Relaxed structures: Hf2TiNb3N6

The amount of O in Hf2TiNb3N6 was varied, by putting it in place of one N atom (site 3 of 6) in cells of 48 and 12 atoms. In each cell the atoms and the lattice relaxed.

Hf2TiNb3N6 (P3m1), relaxed in PBE:
{"group": "P3m1", "cell": {"a": 3.032, "c": 16.419}, "sites": [["Hf", "1c", "2/3", "1/3", 0.2573], ["Hf", "1c", "2/3", "1/3", 0.9161], ["N", "1b", "1/3", "2/3", 0.0037], ["N", "1b", "1/3", "2/3", 0.1684], ["N", "1b", "1/3", "2/3", 0.3397], ["N", "1b", "1/3", "2/3", 0.4969], ["N", "1b", "1/3", "2/3", 0.663], ["N", "1b", "1/3", "2/3", 0.8289], ["Nb", "1a", 0, 0, 0.086], ["Nb", "1a", 0, 0, 0.7471], ["Nb", "1c", "2/3", "1/3", 0.5781], ["Ti", "1a", 0, 0, 0.415]]}

O substituting for N (site 3 of 6) in Hf2TiNb3N6 (P3m1), 4.17% O, relaxed in PBE:
{"group": "P3m1", "cell": {"a": 6.059, "c": 16.478}, "sites": [["Hf", "1c", "2/3", "1/3", 0.257], ["Hf", "1c", "2/3", "1/3", 0.9173], ["Hf", "3d", 0.1665, 0.3331, 0.9168], ["Hf", "3d", 0.1666, 0.3332, 0.257], ["N", "1a", 0, 0, 0.004], ["N", "1a", 0, 0, 0.1683], ["N", "1a", 0, 0, 0.3394], ["N", "1a", 0, 0, 0.4976], ["N", "1a", 0, 0, 0.8283], ["N", "3d", 0.0001, 0.5, 0.1683], ["N", "3d", 0.0002, 0.5001, 0.0041], ["N", "3d", 0.0003, 0.5001, 0.6629], ["N", "3d", 0.0008, 0.5004, 0.4966], ["N", "3d", 0.5, 0, 0.3392], ["N", "3d", 0.5003, 0.0006, 0.8294], ["Nb", "1b", "1/3", "2/3", 0.0862], ["Nb", "1b", "1/3", "2/3", 0.7468], ["Nb", "1c", "2/3", "1/3", 0.5783], ["Nb", "3d", 0.1689, 0.3378, 0.5763], ["Nb", "3d", 0.3334, 0.1667, 0.0861], ["Nb", "3d", 0.3384, 0.1692, 0.7487], ["O", "1a", 0, 0, 0.6628], ["Ti", "1b", "1/3", "2/3", 0.4142], ["Ti", "3d", 0.3331, 0.1666, 0.4146]]}

O substituting for N (site 3 of 6) in Hf2TiNb3N6 (P3m1), 4.17% O, relaxed in r2SCAN:
{"group": "P3m1", "cell": {"a": 6.029, "c": 16.463}, "sites": [["Hf", "1c", "2/3", "1/3", 0.257], ["Hf", "1c", "2/3", "1/3", 0.9177], ["Hf", "3d", 0.1666, 0.3331, 0.9172], ["Hf", "3d", 0.1666, 0.3331, 0.257], ["N", "1a", 0, 0, 0.004], ["N", "1a", 0, 0, 0.1689], ["N", "1a", 0, 0, 0.339], ["N", "1a", 0, 0, 0.4968], ["N", "1a", 0, 0, 0.8289], ["N", "3d", 0.0001, 0.5, 0.1689], ["N", "3d", 0.0002, 0.5001, 0.0042], ["N", "3d", 0.0002, 0.5001, 0.6629], ["N", "3d", 0.0009, 0.5004, 0.4959], ["N", "3d", 0.5, 0, 0.3388], ["N", "3d", 0.5003, 0.0007, 0.8298], ["Nb", "1b", "1/3", "2/3", 0.0864], ["Nb", "1b", "1/3", "2/3", 0.747], ["Nb", "1c", "2/3", "1/3", 0.5779], ["Nb", "3d", 0.1687, 0.3375, 0.5761], ["Nb", "3d", 0.3334, 0.1667, 0.0864], ["Nb", "3d", 0.338, 0.169, 0.7488], ["O", "1a", 0, 0, 0.6628], ["Ti", "1b", "1/3", "2/3", 0.4135], ["Ti", "3d", 0.3331, 0.1666, 0.4139]]}

O substituting for N (site 3 of 6) in Hf2TiNb3N6 (P3m1), 16.7% O, relaxed in PBE:
12
Lattice="1.5139 -2.6221 0 -3.0278 0 0 0 0 -16.6347" pbc="T T T"
Hf 0 -1.748 -15.291
N -1.514 -0.874 -13.82
Nb 0 0 -12.521
O -1.514 -0.874 -11.027
Nb 0 -1.748 -9.509
N -1.514 -0.874 -8.24
Ti 0 0 -6.871
N -1.514 -0.874 -5.62
Hf 0 -1.748 -4.26
N -1.514 -0.874 -2.795
Nb 0 0 -1.445
N -1.514 -0.874 -0.092

O substituting for N (site 3 of 6) in Hf2TiNb3N6 (P3m1), 16.7% O, relaxed in r2SCAN:
12
Lattice="1.5052 -2.6071 0 -3.0104 0 0 0 0 -16.627" pbc="T T T"
Hf 0 -1.738 -15.289
N -1.505 -0.869 -13.817
Nb 0 0 -12.51
O -1.505 -0.869 -11.022
Nb 0 -1.738 -9.51
N -1.505 -0.869 -8.229
Ti 0 0 -6.856
N -1.505 -0.869 -5.613
Hf 0 -1.738 -4.258
N -1.505 -0.869 -2.803
Nb 0 0 -1.449
N -1.505 -0.869 -0.092
